Relaxed structures: Ti2PdZn

Films of Ti2PdZn with (110) faces were cut to different thicknesses. Each has the bulk's composition, and bare surfaces. The in-plane lattice was held at the bulk's, and all atoms relaxed.

The (110) surface of Ti2PdZn (P4/mmm), 4.5 Å film, relaxed in PBEsol (VASP):
8
Lattice="5.9405 0 0 0 4.5098 0 0 0 15.2545" pbc="T T F"
Zn 0 2.255 6.121
Pd 2.97 2.255 6.336
Ti 1.448 0 6.8
Ti 4.493 0 6.8
Ti 1.448 2.255 8.455
Ti 4.493 2.255 8.455
Pd 2.97 0 8.919
Zn 0 0 9.134

The (110) surface of Ti2PdZn (P4/mmm), 6.8 Å film, relaxed in PBEsol (VASP):
12
Lattice="5.9405 0 0 0 4.5098 0 0 0 17.5091" pbc="T T F"
Zn 0 2.255 6.255
Ti 1.435 0 6.55
Ti 4.505 0 6.55
Pd 2.97 2.255 6.643
Zn 0 0 8.755
Pd 2.97 0 8.755
Ti 1.436 2.255 8.755
Ti 4.505 2.255 8.755
Pd 2.97 2.255 10.866
Ti 1.435 0 10.959
Ti 4.505 0 10.959
Zn 0 2.255 11.254

The (110) surface of Ti2PdZn (P4/mmm), 9.0 Å film, relaxed in PBEsol (VASP):
16
Lattice="5.9405 0 0 0 4.5098 0 0 0 19.7636" pbc="T T F"
Zn 0 2.255 6.121
Pd 2.97 2.255 6.372
Ti 1.431 0 6.681
Ti 4.51 0 6.681
Ti 1.483 2.255 8.53
Ti 4.458 2.255 8.53
Zn 0 0 8.993
Pd 2.97 0 8.952
Zn 0 2.255 10.771
Pd 2.97 2.255 10.812
Ti 1.483 0 11.233
Ti 4.458 0 11.233
Ti 1.431 2.255 13.083
Ti 4.51 2.255 13.083
Pd 2.97 0 13.392
Zn 0 0 13.642
